ScInGa2Al4O12 (Pm)

ScInGa2Al4O12 was derived from GaAlO3 (Cm; itself made from Ga2O3 by substitution) by making a 2 + 2 superlattice of Ga and In (100) planes (on the ordered crystal's own axes), then replacing In by Sc, then replacing 50% of the Sc by In in an ordered pattern.

PBEsol: plane-wave DFT (VASP), gave the structure
HSEsol: hybrid DFT (VASP), at the PBEsol geometry

Computing times, on virtual CPUs of a shared server
Method | k-points | One run
PBEsol (VASP) | 7×4×2 | 4.6 min on 2 CPUs
mBJ (VASP) | 7×4×2 | 5.6 min on 4 CPUs
HSEsol (VASP) | 4×2×1 | 8.8 min on 6 CPUs
One run is the wall time to compute the 20-atom cell from scratch, at fixed geometry with those k-points, plus any analysis of its bands, orbitals and charges, which differs between methods.

The HSEsol k-mesh misses a band edge, which was reached by a step of 0.12 eV along the PBEsol bands.

The crystal is monoclinic (Pm). Its primitive cell in extended XYZ format, in Å:
20
Lattice="0 -3.0334 0 -6.1115 0 0.0044 -3.0221 0 -11.3111" pbc="T T T"
O -4.512 -1.517 -11.202
O -6.071 0 -5.357
O -3.024 0 -5.735
O -4.643 -1.517 -0.244
O -7.623 -1.517 -7.685
O -2.913 0 -1.839
O -6.327 0 -9.555
O -1.859 -1.517 -3.669
O -2.745 0 -9.583
O -4.19 -1.517 -3.582
O -4.539 -1.517 -7.68
O -6.229 0 -2.126
Al -7.72 -1.517 -9.667
Al -3.073 0 -3.823
Al -3.034 -1.517 -6.708
Al -4.636 0 -1.183
In -6.041 0 -7.401
Ga -1.605 -1.517 -1.741
Ga -4.511 0 -10.149
Sc -6.04 -1.517 -4.137

Method | Band gap (eV) | Formation energy (eV/atom) | Volume per atom (Å³) | Harmonic-mean electron mass (m_e)
PBEsol | 2.90 | −2.623 | 10.49 | 0.356
HSEsol | 4.65 | n/a | n/a | n/a

In PBEsol the gap is nearly direct in this ordered cell; the valence edge is mainly O p. mBJ in the program VASP disagrees on the harmonic-mean electron mass, giving 0.479 m_e.

At 0 K, the machine-learned potential MACE-MPA-0 finds it unstable, with imaginary vibration at the zone centre (down to 39i cm⁻¹).